Relaxed structures: Al2O3

Films of Al2O3 with (10-10) faces were cut to different thicknesses. Each has the bulk's composition, and bare surfaces. The in-plane lattice was held at the bulk's, and all atoms relaxed.

The (10-10) surface of Al2O3 (P63/mmc), 5.2 Å film, relaxed in HSE06:
20
Lattice="3.0053 0 0 0 11.5012 0 0 0 17.3598" pbc="T T F"
O 0 1.167 6.659
O 0 4.583 6.659
O 1.503 8.626 6.8
Al 0 2.875 7.078
Al 1.503 0.308 7.526
Al 1.503 5.443 7.526
Al 0 8.626 7.562
O 1.503 2.875 7.957
O 0 6.567 8.01
O 0 10.685 8.01
O 1.503 0.816 9.349
O 1.503 4.934 9.349
O 0 8.626 9.403
Al 1.503 2.875 9.797
Al 0 6.059 9.834
Al 0 11.193 9.834
Al 1.503 8.626 10.282
O 0 2.875 10.56
O 1.503 6.918 10.701
O 1.503 10.334 10.701

The (10-10) surface of Al2O3 (P63/mmc), 5.2 Å film, relaxed in PBEsol:
20
Lattice="3.0205 0 0 0 11.5131 0 0 0 17.3598" pbc="T T F"
O 0 1.156 6.639
O 0 4.6 6.639
O 1.51 8.635 6.799
Al 0 2.878 7.051
Al 1.51 0.304 7.516
Al 1.51 5.452 7.516
Al 0 8.635 7.572
O 1.51 2.878 7.934
O 0 6.582 8.012
O 0 10.687 8.012
O 1.51 0.826 9.348
O 1.51 4.931 9.348
O 0 8.635 9.426
Al 1.51 2.878 9.788
Al 0 6.061 9.844
Al 0 11.209 9.844
Al 1.51 8.635 10.308
O 0 2.878 10.561
O 1.51 6.913 10.721
O 1.51 10.357 10.721

The (10-10) surface of Al2O3 (P63/mmc), 5.2 Å film, relaxed in r2SCAN:
20
Lattice="3.0073 0 0 0 11.5286 0 0 0 17.3598" pbc="T T F"
O 0 1.167 6.658
O 0 4.597 6.658
O 1.504 8.646 6.802
Al 0 2.882 7.07
Al 1.504 0.302 7.521
Al 1.504 5.462 7.521
Al 0 8.646 7.569
O 1.504 2.882 7.95
O 0 6.586 8.013
O 0 10.707 8.013
O 1.504 0.822 9.347
O 1.504 4.943 9.347
O 0 8.646 9.41
Al 1.504 2.882 9.791
Al 0 6.067 9.839
Al 0 11.226 9.839
Al 1.504 8.646 10.29
O 0 2.882 10.558
O 1.504 6.932 10.702
O 1.504 10.361 10.702

The (10-10) surface of Al2O3 (P63/mmc), 5.2 Å film, relaxed in r2SCAN+D3(BJ):
20
Lattice="3.0002 0 0 0 11.4887 0 0 0 17.3598" pbc="T T F"
O 0 1.158 6.651
O 0 4.586 6.651
O 1.5 8.617 6.802
Al 0 2.872 7.062
Al 1.5 0.297 7.518
Al 1.5 5.448 7.518
Al 0 8.617 7.574
O 1.5 2.872 7.944
O 0 6.567 8.016
O 0 10.666 8.016
O 1.5 0.823 9.344
O 1.5 4.922 9.344
O 0 8.617 9.416
Al 1.5 2.872 9.786
Al 0 6.041 9.842
Al 0 11.192 9.842
Al 1.5 8.617 10.298
O 0 2.872 10.558
O 1.5 6.902 10.709
O 1.5 10.331 10.709

The (10-10) surface of Al2O3 (P63/mmc), 7.8 Å film, relaxed in HSE06:
30
Lattice="3.0053 0 0 0 11.5012 0 0 0 19.9756" pbc="T T F"
O 0 1.112 6.578
O 0 4.638 6.578
Al 0 2.875 6.824
O 1.503 8.626 7.021
Al 1.503 0.272 7.528
Al 1.503 5.478 7.528
O 1.503 2.875 7.699
Al 0 8.626 7.796
O 0 6.496 8.15
O 0 10.756 8.15
O 1.503 1.001 9.281
O 1.503 4.749 9.281
Al 1.503 2.875 9.491
O 0 8.626 9.611
Al 0 0 9.988
Al 0 5.751 9.988
O 0 2.875 10.364
Al 1.503 8.626 10.485
O 1.503 6.752 10.695
O 1.503 10.5 10.695
O 0 0.745 11.825
O 0 5.005 11.825
Al 0 2.875 12.18
O 1.503 8.626 12.276
Al 1.503 6.023 12.448
Al 1.503 11.229 12.448
O 1.503 2.875 12.955
Al 0 8.626 13.152
O 0 6.863 13.397
O 0 10.389 13.397

The (10-10) surface of Al2O3 (P63/mmc), 7.8 Å film, relaxed in PBEsol:
30
Lattice="3.0205 0 0 0 11.5131 0 0 0 19.9756" pbc="T T F"
O 0 1.101 6.56
O 0 4.656 6.56
Al 0 2.878 6.797
O 1.51 8.635 7.008
Al 1.51 0.262 7.511
Al 1.51 5.494 7.511
O 1.51 2.878 7.677
Al 0 8.635 7.795
O 0 6.518 8.144
O 0 10.752 8.144
O 1.51 1 9.272
O 1.51 4.757 9.272
Al 1.51 2.878 9.479
O 0 8.635 9.622
Al 0 0 9.988
Al 0 5.757 9.988
O 0 2.878 10.354
Al 1.51 8.635 10.497
O 1.51 6.756 10.704
O 1.51 10.514 10.704
O 0 0.761 11.831
O 0 4.995 11.831
Al 0 2.878 12.181
O 1.51 8.635 12.298
Al 1.51 6.019 12.464
Al 1.51 11.251 12.464
O 1.51 2.878 12.968
Al 0 8.635 13.178
O 0 6.857 13.416
O 0 10.412 13.416

The (10-10) surface of Al2O3 (P63/mmc), 7.8 Å film, relaxed in r2SCAN:
30
Lattice="3.0073 0 0 0 11.5286 0 0 0 19.9756" pbc="T T F"
O 0 1.111 6.579
O 0 4.653 6.579
Al 0 2.882 6.816
O 1.504 8.646 7.021
Al 1.504 0.264 7.523
Al 1.504 5.5 7.523
O 1.504 2.882 7.693
Al 0 8.646 7.8
O 0 6.52 8.151
O 0 10.773 8.151
O 1.504 1.002 9.277
O 1.504 4.762 9.277
Al 1.504 2.882 9.484
O 0 8.646 9.618
Al 0 0 9.988
Al 0 5.764 9.988
O 0 2.882 10.358
Al 1.504 8.646 10.492
O 1.504 6.767 10.699
O 1.504 10.526 10.699
O 0 0.755 11.825
O 0 5.009 11.825
Al 0 2.882 12.176
O 1.504 8.646 12.283
Al 1.504 6.028 12.453
Al 1.504 11.264 12.453
O 1.504 2.882 12.955
Al 0 8.646 13.159
O 0 6.875 13.396
O 0 10.417 13.396

The (10-10) surface of Al2O3 (P63/mmc), 7.8 Å film, relaxed in r2SCAN+D3(BJ):
30
Lattice="3.0002 0 0 0 11.4887 0 0 0 19.9756" pbc="T T F"
O 0 1.102 6.578
O 0 4.643 6.578
Al 0 2.872 6.814
O 1.5 8.617 7.017
Al 1.5 0.256 7.522
Al 1.5 5.488 7.522
O 1.5 2.872 7.692
Al 0 8.617 7.803
O 0 6.504 8.153
O 0 10.729 8.153
O 1.5 0.997 9.274
O 1.5 4.747 9.274
Al 1.5 2.872 9.481
O 0 8.617 9.62
Al 0 0 9.988
Al 0 5.744 9.988
O 0 2.872 10.356
Al 1.5 8.617 10.495
O 1.5 6.742 10.702
O 1.5 10.491 10.702
O 0 0.76 11.823
O 0 4.984 11.823
Al 0 2.872 12.173
O 1.5 8.617 12.284
Al 1.5 6.001 12.454
Al 1.5 11.232 12.454
O 1.5 2.872 12.958
Al 0 8.617 13.161
O 0 6.846 13.398
O 0 10.387 13.398

The (10-10) surface of Al2O3 (P63/mmc), 10.5 Å film, relaxed in HSE06:
40
Lattice="3.0053 0 0 0 11.5012 0 0 0 22.5915" pbc="T T F"
O 0 1.085 6.57
O 0 4.665 6.57
Al 0 2.875 6.745
O 1.503 8.626 7.099
Al 1.503 0.239 7.529
Al 1.503 5.512 7.529
O 1.503 2.875 7.601
Al 0 8.626 7.881
O 0 6.522 8.177
O 0 10.73 8.177
O 1.503 1.001 9.247
O 1.503 4.75 9.247
Al 1.503 2.875 9.359
O 0 8.626 9.718
Al 0 5.76 10.012
Al 0 11.491 10.012
O 0 2.875 10.218
Al 1.503 8.626 10.608
O 1.503 6.681 10.792
O 1.503 10.571 10.792
O 0 0.93 11.799
O 0 4.82 11.799
Al 0 2.875 11.984
O 1.503 8.626 12.373
Al 1.503 0.01 12.58
Al 1.503 5.741 12.58
O 1.503 2.875 12.874
Al 0 8.626 13.232
O 0 6.751 13.344
O 0 10.5 13.344
O 1.503 0.771 14.414
O 1.503 4.979 14.414
Al 1.503 2.875 14.711
O 0 8.626 14.991
Al 0 5.99 15.062
Al 0 11.262 15.062
O 0 2.875 15.493
Al 1.503 8.626 15.847
O 1.503 6.836 16.022
O 1.503 10.416 16.022

The (10-10) surface of Al2O3 (P63/mmc), 10.5 Å film, relaxed in PBEsol:
40
Lattice="3.0205 0 0 0 11.5131 0 0 0 22.5915" pbc="T T F"
O 0 1.074 6.548
O 0 4.683 6.548
Al 0 2.878 6.713
O 1.51 8.635 7.076
Al 1.51 0.229 7.508
Al 1.51 5.528 7.508
O 1.51 2.878 7.575
Al 0 8.635 7.87
O 0 6.543 8.166
O 0 10.727 8.166
O 1.51 0.998 9.235
O 1.51 4.759 9.235
Al 1.51 2.878 9.343
O 0 8.635 9.718
Al 0 5.768 10.007
Al 0 11.502 10.007
O 0 2.878 10.204
Al 1.51 8.635 10.612
O 1.51 6.69 10.796
O 1.51 10.579 10.796
O 0 0.934 11.796
O 0 4.823 11.796
Al 0 2.878 11.98
O 1.51 8.635 12.387
Al 1.51 0.011 12.585
Al 1.51 5.745 12.585
O 1.51 2.878 12.874
Al 0 8.635 13.249
O 0 6.754 13.357
O 0 10.515 13.357
O 1.51 0.786 14.426
O 1.51 4.97 14.426
Al 1.51 2.878 14.721
O 0 8.635 15.017
Al 0 5.985 15.083
Al 0 11.284 15.083
O 0 2.878 15.516
Al 1.51 8.635 15.878
O 1.51 6.831 16.043
O 1.51 10.439 16.043

The (10-10) surface of Al2O3 (P63/mmc), 10.5 Å film, relaxed in r2SCAN:
40
Lattice="3.0073 0 0 0 11.5286 0 0 0 22.5915" pbc="T T F"
O 0 1.084 6.571
O 0 4.68 6.571
Al 0 2.882 6.736
O 1.504 8.646 7.096
Al 1.504 0.231 7.524
Al 1.504 5.533 7.524
O 1.504 2.882 7.594
Al 0 8.646 7.882
O 0 6.545 8.178
O 0 10.748 8.178
O 1.504 1.002 9.244
O 1.504 4.762 9.244
Al 1.504 2.882 9.353
O 0 8.646 9.721
Al 0 5.773 10.012
Al 0 11.52 10.012
O 0 2.882 10.213
Al 1.504 8.646 10.611
O 1.504 6.698 10.794
O 1.504 10.595 10.794
O 0 0.934 11.798
O 0 4.83 11.798
Al 0 2.882 11.98
O 1.504 8.646 12.379
Al 1.504 0.009 12.579
Al 1.504 5.755 12.579
O 1.504 2.882 12.871
Al 0 8.646 13.239
O 0 6.767 13.348
O 0 10.526 13.348
O 1.504 0.781 14.414
O 1.504 4.983 14.414
Al 1.504 2.882 14.709
O 0 8.646 14.997
Al 0 5.996 15.067
Al 0 11.297 15.067
O 0 2.882 15.496
Al 1.504 8.646 15.855
O 1.504 6.848 16.02
O 1.504 10.445 16.02

The (10-10) surface of Al2O3 (P63/mmc), 10.5 Å film, relaxed in r2SCAN+D3(BJ):
40
Lattice="3.0002 0 0 0 11.4887 0 0 0 22.5915" pbc="T T F"
O 0 1.075 6.573
O 0 4.67 6.573
Al 0 2.872 6.738
O 1.5 8.617 7.094
Al 1.5 0.224 7.527
Al 1.5 5.521 7.527
O 1.5 2.872 7.597
Al 0 8.617 7.887
O 0 6.529 8.184
O 0 10.704 8.184
O 1.5 0.997 9.245
O 1.5 4.748 9.245
Al 1.5 2.872 9.354
O 0 8.617 9.723
Al 0 5.754 10.015
Al 0 11.479 10.015
O 0 2.872 10.213
Al 1.5 8.617 10.614
O 1.5 6.676 10.797
O 1.5 10.557 10.797
O 0 0.932 11.795
O 0 4.812 11.795
Al 0 2.872 11.977
O 1.5 8.617 12.379
Al 1.5 0.01 12.577
Al 1.5 5.735 12.577
O 1.5 2.872 12.868
Al 0 8.617 13.238
O 0 6.741 13.346
O 0 10.492 13.346
O 1.5 0.785 14.408
O 1.5 4.96 14.408
Al 1.5 2.872 14.705
O 0 8.617 14.994
Al 0 5.968 15.064
Al 0 11.265 15.064
O 0 2.872 15.498
Al 1.5 8.617 15.853
O 1.5 6.819 16.018
O 1.5 10.414 16.018
